Crystal record: SnGe2SiS8 (P-4)

This crystal was derived from SnGe2SiSe8 (P-4; itself made from GeSe2 by substitution) by replacing Se by S.

Method
Structure relaxed by PBEsol in our DFT code. Also run on that structure: the hybrid HSE06 (VASP). Relaxed separately: the machine-learned potential PET-OMat-S.

Computing times, on virtual CPUs of a shared AMD EPYC server
Method | k-points | One run
PBEsol (our DFT code) | 5×5×3 | 30 s on 1 CPU
LAK (VASP) | 5×5×3 | not given
LMBJ (VASP) | 5×5×3 | not given
HSE06 (VASP) | 3×3×2 | not given
sX-LDA (VASP) | 3×3×2 | not given
PET-OMat-S | n/a | under 1 s on 1 CPU
One run is the wall time to compute the 12-atom cell from scratch, at fixed geometry with those k-points, plus any analysis of its bands, orbitals and charges, which differs between methods.

The formation energy's elemental references include the S8 molecule. For the thermal conductivity, force constants were fitted to randomly displaced supercells, with k-meshes of their own, for the phonons' Boltzmann equation with three-phonon, four-phonon and isotope scattering. The crystal is perfect, ordered and at its 0 K volume, and conduction and scattering by electrons are left out. With PBEsol, half of about 90 measured crystals came within a fifth and nine in ten within a factor of 1.7, not counting the softest and most anharmonic, for which no value is given. Heat that tunnels between modes is added, by Wigner's formula. A random alloy can conduct several times less than an ordered one, and tens of times less if its masses differ widely. A learned potential lacks long-range dipole forces, and is typically 10 to 25% from DFT.

Structure
Tetragonal, P-4 (No. 81), with a = 5.602 Å, c = 9.195 Å
Si 1b (0, 0, 1/2)
Ge 2g (0, 1/2, 0.265)
S 4h (0.231, 0.747, 0.139), 4h (0.231, 0.243, 0.388)
Sn 1c (1/2, 1/2, 0)

Properties
Method | Band gap (eV) | Formation energy (eV/atom) | Volume per atom (Å³) | Mean lattice thermal conductivity at 300 K (W/(m K))
PBEsol | 2.29 | −0.420 | 24.05 | 2.34
HSE06 | 3.48 | n/a | n/a | n/a
PET-OMat-S | n/a | −0.405 | 26.18 | 3.48

In PBEsol the gap is direct; the valence edge is mainly S p; the conduction edge is mainly S p and Sn s.

Stability
At 0 K, PBEsol finds no imaginary vibration at the zone centre.